Relaxed structures: Mg2PtPd

One point defect at a time was put into Mg2PtPd: Mg vacancy; Pt vacancy; Pd-on-Pt antisite. The perfect cell has 32 atoms. Its lattice was held, and the atoms relaxed.

Mg2PtPd (Cmmm), relaxed in PBEsol:
{"group": "Cmmm", "cell": {"a": 5.995, "b": 6.871, "c": 2.988}, "sites": [["Mg", "4e", 0.25, 0.25, 0], ["Pd", "2c", 0, 0.5, 0.5], ["Pt", "2d", 0, 0, 0.5]]}

A neutral Mg vacancy in Mg2PtPd (Cmmm), 32-atom cell, relaxed in r2SCAN:
{"group": "C2/m", "cell": {"a": 12.091, "b": 12.032, "c": 9.123, "beta": 131.5}, "sites": [["Mg", "2a", 0, 0, 0], ["Mg", "2b", 0, 0.5, 0], ["Mg", "2c", 0, 0, 0.5], ["Mg", "4e", 0.25, 0.25, 0], ["Mg", "4f", 0.25, 0.25, 0.5], ["Mg", "4g", 0, 0.2501, 0], ["Mg", "4h", 0, 0.2584, 0.5], ["Mg", "4i", 0.2422, 0.5, 0.4997], ["Mg", "4i", 0.2471, 0, 0.9945], ["Pd", "8j", 0.0023, 0.1254, 0.2551], ["Pd", "8j", 0.0035, 0.3771, 0.7516], ["Pt", "8j", 0.2485, 0.1253, 0.7459], ["Pt", "8j", 0.2487, 0.123, 0.2458]]}

A neutral Mg vacancy in Mg2PtPd (Cmmm), 32-atom cell, relaxed in PBEsol:
{"group": "C2/m", "cell": {"a": 11.991, "b": 11.953, "c": 9.119, "beta": 131.11}, "sites": [["Mg", "2a", 0, 0, 0], ["Mg", "2b", 0, 0.5, 0], ["Mg", "2c", 0, 0, 0.5], ["Mg", "4e", 0.25, 0.25, 0], ["Mg", "4f", 0.25, 0.25, 0.5], ["Mg", "4g", 0, 0.2499, 0], ["Mg", "4h", 0, 0.2589, 0.5], ["Mg", "4i", 0.2413, 0.5, 0.4993], ["Mg", "4i", 0.2469, 0, 0.9939], ["Pd", "8j", 0.0026, 0.1254, 0.2553], ["Pd", "8j", 0.0038, 0.3771, 0.752], ["Pt", "8j", 0.2484, 0.1254, 0.7457], ["Pt", "8j", 0.2493, 0.1227, 0.2461]]}

A neutral Pt vacancy in Mg2PtPd (Cmmm), 32-atom cell, relaxed in r2SCAN:
{"group": "Fmmm", "cell": {"a": 12.032, "b": 12.091, "c": 13.664}, "sites": [["Mg", "32p", 0.1246, 0.1241, 0.3775], ["Mg", "32p", 0.1254, 0.1254, 0.1257], ["Pd", "8d", 0.25, 0, 0.25], ["Pd", "8e", 0.25, 0.25, 0], ["Pd", "8h", 0, 0.2462, 0], ["Pd", "8i", 0, 0, 0.2496], ["Pt", "4a", 0, 0, 0], ["Pt", "8c", 0, 0.25, 0.25], ["Pt", "8f", 0.25, 0.25, 0.25], ["Pt", "8g", 0.2478, 0, 0]]}

A neutral Pt vacancy in Mg2PtPd (Cmmm), 32-atom cell, relaxed in PBEsol:
{"group": "Fmmm", "cell": {"a": 11.953, "b": 11.991, "c": 13.742}, "sites": [["Mg", "32p", 0.1244, 0.1239, 0.3779], ["Mg", "32p", 0.1254, 0.1254, 0.126], ["Pd", "8d", 0.25, 0, 0.25], ["Pd", "8e", 0.25, 0.25, 0], ["Pd", "8h", 0, 0.2452, 0], ["Pd", "8i", 0, 0, 0.2498], ["Pt", "4a", 0, 0, 0], ["Pt", "8c", 0, 0.25, 0.25], ["Pt", "8f", 0.25, 0.25, 0.25], ["Pt", "8g", 0.2466, 0, 0]]}

A neutral Pd-on-Pt antisite in Mg2PtPd (Cmmm), 32-atom cell, relaxed in r2SCAN:
{"group": "Fmmm", "cell": {"a": 12.032, "b": 12.091, "c": 13.664}, "sites": [["Mg", "32p", 0.1249, 0.1249, 0.125], ["Mg", "32p", 0.1255, 0.1254, 0.3749], ["Pd", "4b", 0, 0, 0.5], ["Pd", "8d", 0.25, 0, 0.25], ["Pd", "8e", 0.25, 0.25, 0], ["Pd", "8h", 0, 0.25, 0], ["Pd", "8i", 0, 0, 0.2508], ["Pt", "4a", 0, 0, 0], ["Pt", "8c", 0, 0.25, 0.25], ["Pt", "8f", 0.25, 0.25, 0.25], ["Pt", "8g", 0.2498, 0, 0.5]]}

A neutral Pd-on-Pt antisite in Mg2PtPd (Cmmm), 32-atom cell, relaxed in PBEsol:
{"group": "Fmmm", "cell": {"a": 11.953, "b": 11.991, "c": 13.742}, "sites": [["Mg", "32p", 0.1249, 0.1249, 0.1251], ["Mg", "32p", 0.1254, 0.1253, 0.375], ["Pd", "4b", 0, 0, 0.5], ["Pd", "8d", 0.25, 0, 0.25], ["Pd", "8e", 0.25, 0.25, 0], ["Pd", "8h", 0, 0.2498, 0], ["Pd", "8i", 0, 0, 0.2507], ["Pt", "4a", 0, 0, 0], ["Pt", "8c", 0, 0.25, 0.25], ["Pt", "8f", 0.25, 0.25, 0.25], ["Pt", "8g", 0.25, 0, 0]]}
